Relaxed structures: Nb4HgAlC2

In Nb4HgAlC2, a fraction x of the Hg atoms was replaced by In. Every composition used one cell of 16 atoms with 2 of these sites, and the atoms and the lattice relaxed.

Nb4HgAlC2 (Amm2), relaxed in r2SCAN (VASP):
{"group": "Amm2", "cell": {"a": 14.05, "b": 3.16, "c": 5.479}, "sites": [["Al", "2b", 0.5, 0, 0.3329], ["C", "4c", 0.2544, 0, 0.6667], ["Hg", "2a", 0, 0, 0.0008], ["Nb", "4c", 0.1719, 0, 0.3334], ["Nb", "4c", 0.3413, 0, 0.9998]]}

Nb4HgAlC2 (Amm2), relaxed in PBEsol (VASP):
{"group": "Amm2", "cell": {"a": 13.944, "b": 3.141, "c": 5.442}, "sites": [["Al", "2b", 0.5, 0, 0.333], ["C", "4c", 0.254, 0, 0.6667], ["Hg", "2a", 0, 0, 0.0007], ["Nb", "4c", 0.1711, 0, 0.3334], ["Nb", "4c", 0.3405, 0, 0.9998]]}

Nb8InHgAl2C4 (Imm2), relaxed in PBEsol (VASP):
{"group": "Imm2", "cell": {"a": 3.133, "b": 28.071, "c": 5.426}, "sites": [["Al", "4d", 0, 0.25, 0.6667], ["C", "4d", 0, 0.1279, 0.333], ["C", "4d", 0, 0.3723, 0.3336], ["Hg", "2b", 0, 0.5, 0.9987], ["In", "2a", 0, 0, 0.0018], ["Nb", "4d", 0, 0.086, 0.6656], ["Nb", "4d", 0, 0.1709, 0], ["Nb", "4d", 0, 0.3291, 0.0006], ["Nb", "4d", 0, 0.414, 0.6669]]}

Nb4InAlC2 (Amm2), relaxed in r2SCAN (VASP):
{"group": "Amm2", "cell": {"a": 14.207, "b": 3.14, "c": 5.446}, "sites": [["Al", "2b", 0.5, 0, 0.3329], ["C", "4c", 0.2566, 0, 0.6667], ["In", "2a", 0, 0, 0.0002], ["Nb", "4c", 0.1714, 0, 0.3336], ["Nb", "4c", 0.343, 0, 0.9998]]}

Nb4InAlC2 (Amm2), relaxed in PBEsol (VASP):
{"group": "Amm2", "cell": {"a": 14.097, "b": 3.123, "c": 5.414}, "sites": [["Al", "2b", 0.5, 0, 0.3331], ["C", "4c", 0.2563, 0, 0.6667], ["In", "2a", 0, 0, 0.0002], ["Nb", "4c", 0.1712, 0, 0.3336], ["Nb", "4c", 0.3423, 0, 0.9997]]}
